Relaxed structures: FeRh5Ga4

Films of FeRh5Ga4 with (110) faces were cut to different thicknesses. Each has the bulk's composition, and bare surfaces. The in-plane lattice was held at the bulk's, and all atoms relaxed.

FeRh5Ga4 (P4/mmm), spin-polarized, relaxed in r2SCAN+rVV10:
{"group": "P4/mmm", "cell": {"a": 2.991, "c": 14.931}, "sites": [["Fe", "1a", 0, 0, 0], ["Ga", "2g", 0, 0, 0.1979], ["Ga", "2g", 0, 0, 0.3995], ["Rh", "1d", 0.5, 0.5, 0.5], ["Rh", "2h", 0.5, 0.5, 0.1006], ["Rh", "2h", 0.5, 0.5, 0.3004]]}

The (110) surface of FeRh5Ga4 (P4/mmm), 4.2 Å film, spin-polarized, relaxed in r2SCAN:
20
Lattice="14.9838 0 0 0 4.2426 0 0 0 15.1106" pbc="T T F"
Ga 2.966 2.121 6.389
Ga 5.975 2.121 6.446
Ga 9.009 2.121 6.446
Ga 12.018 2.121 6.389
Fe 0 2.121 6.508
Rh 1.497 0 6.602
Rh 4.469 0 6.569
Rh 7.492 0 6.568
Rh 10.515 0 6.569
Rh 13.487 0 6.602
Rh 1.497 2.121 8.509
Rh 4.469 2.121 8.542
Rh 7.492 2.121 8.542
Rh 10.515 2.121 8.542
Rh 13.487 2.121 8.509
Fe 0 0 8.603
Ga 2.966 0 8.722
Ga 5.975 0 8.665
Ga 9.009 0 8.665
Ga 12.018 0 8.722

The (110) surface of FeRh5Ga4 (P4/mmm), 4.2 Å film, spin-polarized, relaxed in PBEsol:
20
Lattice="14.944 0 0 0 4.2213 0 0 0 15.1106" pbc="T T F"
Ga 2.944 2.111 6.37
Ga 5.956 2.111 6.431
Ga 8.988 2.111 6.431
Ga 12 2.111 6.37
Fe 0 2.111 6.517
Rh 1.486 0 6.616
Rh 4.453 0 6.585
Rh 7.472 0 6.58
Rh 10.491 0 6.585
Rh 13.458 0 6.616
Rh 1.486 2.111 8.494
Rh 4.453 2.111 8.526
Rh 7.472 2.111 8.53
Rh 10.491 2.111 8.526
Rh 13.458 2.111 8.494
Fe 0 0 8.593
Ga 2.944 0 8.74
Ga 5.956 0 8.68
Ga 8.988 0 8.68
Ga 12 0 8.74

The (110) surface of FeRh5Ga4 (P4/mmm), 4.2 Å film, spin-polarized, relaxed in r2SCAN+rVV10:
20
Lattice="14.9296 0 0 0 4.2295 0 0 0 15.1106" pbc="T T F"
Ga 2.956 2.115 6.383
Ga 5.954 2.115 6.438
Ga 8.975 2.115 6.438
Ga 11.973 2.115 6.383
Fe 0 2.115 6.501
Rh 1.491 0 6.606
Rh 4.454 0 6.574
Rh 7.465 0 6.572
Rh 10.476 0 6.574
Rh 13.439 0 6.606
Rh 1.491 2.115 8.505
Rh 4.454 2.115 8.537
Rh 7.465 2.115 8.539
Rh 10.476 2.115 8.537
Rh 13.439 2.115 8.505
Fe 0 0 8.609
Ga 2.956 0 8.728
Ga 5.954 0 8.673
Ga 8.975 0 8.673
Ga 11.973 0 8.728

The (110) surface of FeRh5Ga4 (P4/mmm), 6.3 Å film, spin-polarized, relaxed in r2SCAN:
30
Lattice="14.9838 0 0 0 4.2426 0 0 0 17.2213" pbc="T T F"
Ga 2.947 2.121 6.341
Ga 12.037 2.121 6.341
Ga 5.979 2.121 6.411
Ga 9.005 2.121 6.411
Fe 0 2.121 6.487
Rh 1.516 0 6.607
Rh 4.493 0 6.593
Rh 7.492 0 6.611
Rh 10.491 0 6.593
Rh 13.468 0 6.607
Fe 0 0 8.611
Ga 2.996 0 8.611
Ga 5.98 0 8.611
Ga 9.004 0 8.611
Ga 11.987 0 8.611
Rh 1.466 2.121 8.611
Rh 4.457 2.121 8.611
Rh 7.492 2.121 8.611
Rh 10.527 2.121 8.611
Rh 13.518 2.121 8.611
Rh 1.516 0 10.615
Rh 4.493 0 10.629
Rh 7.492 0 10.61
Rh 10.491 0 10.629
Rh 13.468 0 10.615
Fe 0 2.121 10.734
Ga 5.979 2.121 10.81
Ga 9.005 2.121 10.81
Ga 2.947 2.121 10.88
Ga 12.037 2.121 10.88

The (110) surface of FeRh5Ga4 (P4/mmm), 6.3 Å film, spin-polarized, relaxed in PBEsol:
30
Lattice="14.944 0 0 0 4.2213 0 0 0 17.2213" pbc="T T F"
Ga 2.917 2.111 6.347
Ga 12.027 2.111 6.347
Ga 5.956 2.111 6.414
Ga 8.988 2.111 6.414
Fe 0 2.111 6.49
Rh 1.489 0 6.624
Rh 4.47 0 6.599
Rh 7.472 0 6.618
Rh 10.474 0 6.599
Rh 13.455 0 6.624
Fe 0 0 8.611
Ga 2.978 0 8.611
Ga 5.96 0 8.611
Ga 8.984 0 8.611
Ga 11.966 0 8.611
Rh 1.457 2.111 8.611
Rh 4.448 2.111 8.611
Rh 7.472 2.111 8.611
Rh 10.496 2.111 8.611
Rh 13.487 2.111 8.611
Rh 1.489 0 10.598
Rh 4.47 0 10.622
Rh 7.472 0 10.604
Rh 10.474 0 10.622
Rh 13.455 0 10.598
Fe 0 2.111 10.731
Ga 5.956 2.111 10.808
Ga 8.988 2.111 10.808
Ga 2.917 2.111 10.875
Ga 12.027 2.111 10.875

The (110) surface of FeRh5Ga4 (P4/mmm), 6.3 Å film, spin-polarized, relaxed in r2SCAN+rVV10:
30
Lattice="14.9296 0 0 0 4.2295 0 0 0 17.2213" pbc="T T F"
Ga 2.938 2.115 6.343
Ga 11.992 2.115 6.343
Ga 5.958 2.115 6.411
Ga 8.972 2.115 6.411
Fe 0 2.115 6.488
Rh 1.509 0 6.609
Rh 4.476 0 6.595
Rh 7.465 0 6.613
Rh 10.453 0 6.595
Rh 13.421 0 6.609
Fe 0 0 8.611
Ga 2.985 0 8.611
Ga 5.959 0 8.611
Ga 8.971 0 8.611
Ga 11.945 0 8.611
Rh 1.462 2.115 8.611
Rh 4.442 2.115 8.611
Rh 7.465 2.115 8.611
Rh 10.488 2.115 8.611
Rh 13.467 2.115 8.611
Rh 1.509 0 10.612
Rh 4.476 0 10.626
Rh 7.465 0 10.608
Rh 10.453 0 10.626
Rh 13.421 0 10.612
Fe 0 2.115 10.733
Ga 5.958 2.115 10.81
Ga 8.972 2.115 10.81
Ga 2.938 2.115 10.879
Ga 11.992 2.115 10.879

The (110) surface of FeRh5Ga4 (P4/mmm), 8.4 Å film, spin-polarized, relaxed in r2SCAN+rVV10:
40
Lattice="14.9296 0 0 0 4.2295 0 0 0 19.3319" pbc="T T F"
Ga 2.944 2.115 6.306
Ga 11.985 2.115 6.306
Ga 5.96 2.115 6.36
Ga 8.969 2.115 6.36
Fe 0 2.115 6.467
Rh 1.499 0 6.615
Rh 4.471 0 6.6
Rh 7.465 0 6.606
Rh 10.459 0 6.6
Rh 13.431 0 6.615
Fe 0 0 8.606
Ga 2.976 0 8.613
Ga 5.965 0 8.604
Ga 8.965 0 8.604
Ga 11.953 0 8.613
Rh 1.475 2.115 8.614
Rh 4.47 2.115 8.643
Rh 10.459 2.115 8.643
Rh 13.454 2.115 8.614
Rh 7.465 2.115 8.652
Rh 1.475 0 10.718
Rh 4.47 0 10.689
Rh 7.465 0 10.68
Rh 10.459 0 10.689
Rh 13.454 0 10.718
Fe 0 2.115 10.726
Ga 2.976 2.115 10.719
Ga 5.965 2.115 10.728
Ga 8.965 2.115 10.728
Ga 11.953 2.115 10.719
Rh 1.499 2.115 12.717
Rh 4.471 2.115 12.732
Rh 7.465 2.115 12.726
Rh 10.459 2.115 12.732
Rh 13.431 2.115 12.717
Fe 0 0 12.865
Ga 2.944 0 13.026
Ga 5.96 0 12.972
Ga 8.969 0 12.972
Ga 11.985 0 13.026
